Relaxed structures: VAl3

In VAl3, one Al atom in 27 (site 1 of 2) was replaced by Pd or Pt. All runs used one cell of 36 atoms, in which the atoms and the lattice relaxed.

VAl3 (I4/mmm), relaxed in vdW-DF3-opt2 (Quantum ESPRESSO):
{"group": "I4/mmm", "cell": {"a": 3.748, "c": 8.278}, "sites": [["Al", "2b", 0, 0, 0.5], ["Al", "4d", 0, 0.5, 0.25], ["V", "2a", 0, 0, 0]]}

Pd substituting for Al (site 1 of 2) in VAl3 (I4/mmm), 1 in 27, relaxed in r2SCAN (our DFT code):
{"group": "I4/mmm", "cell": {"a": 11.26, "c": 8.223}, "sites": [["Al", "4d", 0, 0.5, 0.25], ["Al", "8h", 0.1634, 0.1634, 0.5], ["Al", "8i", 0, 0.3331, 0], ["Al", "16k", 0.1666, 0.3334, 0.25], ["Al", "16n", 0, 0.1651, 0.2418], ["Pd", "2a", 0, 0, 0], ["V", "2b", 0, 0, 0.5], ["V", "8h", 0.1735, 0.1735, 0], ["V", "8j", 0, 0.3339, 0.5]]}

Pd substituting for Al (site 1 of 2) in VAl3 (I4/mmm), 1 in 27, relaxed in PBEsol (our DFT code):
{"group": "I4/mmm", "cell": {"a": 11.242, "c": 8.222}, "sites": [["Al", "4d", 0, 0.5, 0.25], ["Al", "8h", 0.1632, 0.1632, 0.5], ["Al", "8i", 0, 0.3332, 0], ["Al", "16k", 0.1666, 0.3334, 0.25], ["Al", "16n", 0, 0.1649, 0.2409], ["Pd", "2a", 0, 0, 0], ["V", "2b", 0, 0, 0.5], ["V", "8h", 0.1738, 0.1738, 0], ["V", "8j", 0, 0.3339, 0.5]]}

Pd substituting for Al (site 1 of 2) in VAl3 (I4/mmm), 1 in 27, relaxed in vdW-DF3-opt2 (Quantum ESPRESSO):
{"group": "I4/mmm", "cell": {"a": 11.274, "c": 8.256}, "sites": [["Al", "4d", 0, 0.5, 0.25], ["Al", "8h", 0.1632, 0.1632, 0.5], ["Al", "8i", 0, 0.333, 0], ["Al", "16k", 0.1666, 0.3334, 0.25], ["Al", "16n", 0, 0.165, 0.2411], ["Pd", "2a", 0, 0, 0], ["V", "2b", 0, 0, 0.5], ["V", "8h", 0.1739, 0.1739, 0], ["V", "8j", 0, 0.3339, 0.5]]}

Pd substituting for Al (site 1 of 2) in VAl3 (I4/mmm), 1 in 27, relaxed in HSE06 (our DFT code):
{"group": "I4/mmm", "cell": {"a": 11.227, "c": 8.236}, "sites": [["Al", "4d", 0, 0.5, 0.25], ["Al", "8h", 0.1632, 0.1632, 0.5], ["Al", "8i", 0, 0.3331, 0], ["Al", "16k", 0.1667, 0.3333, 0.25], ["Al", "16n", 0, 0.165, 0.2417], ["Pd", "2a", 0, 0, 0], ["V", "2b", 0, 0, 0.5], ["V", "8h", 0.1738, 0.1738, 0], ["V", "8j", 0, 0.334, 0.5]]}

Pt substituting for Al (site 1 of 2) in VAl3 (I4/mmm), 1 in 27, relaxed in r2SCAN (our DFT code):
{"group": "I4/mmm", "cell": {"a": 11.262, "c": 8.217}, "sites": [["Al", "4d", 0, 0.5, 0.25], ["Al", "8h", 0.1635, 0.1635, 0.5], ["Al", "8i", 0, 0.3337, 0], ["Al", "16k", 0.1666, 0.3334, 0.25], ["Al", "16n", 0, 0.1651, 0.2423], ["Pt", "2a", 0, 0, 0], ["V", "2b", 0, 0, 0.5], ["V", "8h", 0.1729, 0.1729, 0], ["V", "8j", 0, 0.3337, 0.5]]}

Pt substituting for Al (site 1 of 2) in VAl3 (I4/mmm), 1 in 27, relaxed in PBEsol (our DFT code):
{"group": "I4/mmm", "cell": {"a": 11.245, "c": 8.218}, "sites": [["Al", "4d", 0, 0.5, 0.25], ["Al", "8h", 0.1632, 0.1632, 0], ["Al", "8j", 0, 0.3337, 0.5], ["Al", "16k", 0.1666, 0.3333, 0.25], ["Al", "16n", 0, 0.1649, 0.2588], ["Pt", "2b", 0, 0, 0.5], ["V", "2a", 0, 0, 0], ["V", "8h", 0.1733, 0.1733, 0.5], ["V", "8i", 0, 0.3337, 0]]}

Pt substituting for Al (site 1 of 2) in VAl3 (I4/mmm), 1 in 27, relaxed in vdW-DF3-opt2 (Quantum ESPRESSO):
{"group": "I4/mmm", "cell": {"a": 11.276, "c": 8.251}, "sites": [["Al", "4d", 0, 0.5, 0.25], ["Al", "8h", 0.1632, 0.1632, 0], ["Al", "8j", 0, 0.3335, 0.5], ["Al", "16k", 0.1666, 0.3334, 0.25], ["Al", "16n", 0, 0.165, 0.2585], ["Pt", "2b", 0, 0, 0.5], ["V", "2a", 0, 0, 0], ["V", "8h", 0.1735, 0.1735, 0.5], ["V", "8i", 0, 0.3338, 0]]}

Pt substituting for Al (site 1 of 2) in VAl3 (I4/mmm), 1 in 27, relaxed in HSE06 (our DFT code):
{"group": "I4/mmm", "cell": {"a": 11.229, "c": 8.227}, "sites": [["Al", "4d", 0, 0.5, 0.25], ["Al", "8h", 0.1634, 0.1634, 0], ["Al", "8j", 0, 0.3336, 0.5], ["Al", "16k", 0.1667, 0.3333, 0.25], ["Al", "16n", 0, 0.1651, 0.2571], ["Pt", "2b", 0, 0, 0.5], ["V", "2a", 0, 0, 0], ["V", "8h", 0.1726, 0.1726, 0.5], ["V", "8i", 0, 0.3338, 0]]}

Pt substituting for Al (site 1 of 2) in VAl3 (I4/mmm), 1 in 27, relaxed in HISS (our DFT code):
{"group": "I4/mmm", "cell": {"a": 11.179, "c": 8.198}, "sites": [["Al", "4d", 0, 0.5, 0.25], ["Al", "8h", 0.1638, 0.1638, 0], ["Al", "8j", 0, 0.3336, 0.5], ["Al", "16k", 0.1668, 0.3332, 0.25], ["Al", "16n", 0, 0.1652, 0.2555], ["Pt", "2b", 0, 0, 0.5], ["V", "2a", 0, 0, 0], ["V", "8h", 0.1719, 0.1719, 0.5], ["V", "8i", 0, 0.3337, 0]]}
